TaMoGeSi3 (P4mm)

TaMoGeSi3 was modelled from WMoGeSi3 (P4mm; itself made from WSi2 by substitution) by replacing W by Ta.

How was it computed?
We optimised the atoms and lattice with plane-wave LDA in GPAW, keeping the symmetry. For comparison we relaxed it with the machine-learned potential PET-OMat-S.

Computing times, on virtual CPUs of a shared server
Method | k-points | One run
LDA (GPAW) | 12×12×5 | 2.4 min on 2 CPUs
r2SCAN (VASP) | 12×12×5 | not given
PET-OMat-S | n/a | under 1 s on 1 CPU
One run is the wall time to compute the 6-atom cell from scratch, at fixed geometry with those k-points, plus any analysis of its bands, orbitals and charges, which differs between methods.

The density of states is a broadened average over interpolated bands, and can be 20% or more from the value at the Fermi level itself.

Where are the atoms?
The crystal is tetragonal (P4mm). Its primitive cell in extended XYZ format, in Å:
6
Lattice="3.2318 0 0 0 -3.2318 0 0 0 -8.0344" pbc="T T T"
Si 0 0 -2.686
Si 1.616 -1.616 -1.374
Si 1.616 -1.616 -6.724
Ge 0 0 -5.316
Mo 1.616 -1.616 -3.972
Ta 0 0 -0.014

What does the calculation predict?
Property | Method and value
Formation energy (eV/atom) | LDA gives −0.446, PET-OMat-S gives −0.348
Volume per atom (Å³) | LDA gives 13.99, PET-OMat-S gives 14.58
Bulk modulus (GPa) | PET-OMat-S gives 178
Density of states at E_F (states/eV per atom) | LDA gives 0.24

It has no band gap in LDA, and the states at the Fermi level are mainly Mo d and Ta d.

What is known of its stability?
At 0 K, PET-OMat-S finds no imaginary vibration in a supercell of 24 atoms.